Relaxed structures: In4PAs2Sb

A uniaxial stress strained In4PAs2Sb along [010]. Positive strain is tensile. Indices refer to the conventional cell of the ordered crystal (Pm). The atoms and the rest of the lattice relaxed, so that the only stress is the imposed one.

In4PAs2Sb (Pm), relaxed in LDA (VASP):
{"group": "Pm", "cell": {"a": 6.082, "b": 4.304, "c": 8.634, "beta": 90.03}, "sites": [["As", "1a", 0.2485, 0, 0.0069], ["As", "1b", 0.7499, 0.5, 0.2542], ["In", "1a", 0.0306, 0, 0.7431], ["In", "1a", 0.996, 0, 0.2557], ["In", "1b", 0.4803, 0.5, 0.4884], ["In", "1b", 0.4954, 0.5, 0.0126], ["P", "1a", 0.2502, 0, 0.4918], ["Sb", "1b", 0.7489, 0.5, 0.7472]]}

In4PAs2Sb (Pm), -1% uniaxial strain along [010], relaxed in LDA (VASP):
{"group": "Pm", "cell": {"a": 6.115, "b": 4.26, "c": 8.635, "beta": 90.03}, "sites": [["As", "1a", 0.2477, 0, 0.007], ["As", "1b", 0.749, 0.5, 0.2543], ["In", "1a", 0.0315, 0, 0.7431], ["In", "1a", 0.9968, 0, 0.2557], ["In", "1b", 0.4812, 0.5, 0.4885], ["In", "1b", 0.4964, 0.5, 0.0125], ["P", "1a", 0.2493, 0, 0.4918], ["Sb", "1b", 0.7481, 0.5, 0.7472]]}

In4PAs2Sb (Pm), -2% uniaxial strain along [010], relaxed in LDA (VASP):
{"group": "Pm", "cell": {"a": 6.147, "b": 4.217, "c": 8.637, "beta": 90.04}, "sites": [["As", "1a", 0.2469, 0, 0.0069], ["As", "1b", 0.748, 0.5, 0.2543], ["In", "1a", 0.0325, 0, 0.7431], ["In", "1a", 0.9975, 0, 0.2556], ["In", "1b", 0.4821, 0.5, 0.4887], ["In", "1b", 0.4973, 0.5, 0.0125], ["P", "1a", 0.2485, 0, 0.4917], ["Sb", "1b", 0.7473, 0.5, 0.7472]]}

In4PAs2Sb (Pm), -3% uniaxial strain along [010], relaxed in LDA (VASP):
{"group": "Pm", "cell": {"a": 6.179, "b": 4.174, "c": 8.64, "beta": 90.03}, "sites": [["As", "1a", 0.246, 0, 0.007], ["As", "1b", 0.747, 0.5, 0.2543], ["In", "1a", 0.0334, 0, 0.7433], ["In", "1a", 0.9983, 0, 0.2557], ["In", "1b", 0.4829, 0.5, 0.4887], ["In", "1b", 0.4982, 0.5, 0.0123], ["P", "1a", 0.2476, 0, 0.4918], ["Sb", "1b", 0.7465, 0.5, 0.7471]]}

In4PAs2Sb (Pm), -3% uniaxial strain along [010], other dimensions held, relaxed in LDA (VASP):
{"group": "Pm", "cell": {"a": 6.082, "b": 4.174, "c": 8.634, "beta": 90.03}, "sites": [["As", "1a", 0.2457, 0, 0.0069], ["As", "1b", 0.7473, 0.5, 0.2543], ["In", "1a", 0.0339, 0, 0.7431], ["In", "1a", 0.9985, 0, 0.2556], ["In", "1b", 0.4828, 0.5, 0.4887], ["In", "1b", 0.4981, 0.5, 0.0125], ["P", "1a", 0.2477, 0, 0.4917], ["Sb", "1b", 0.7461, 0.5, 0.7473]]}
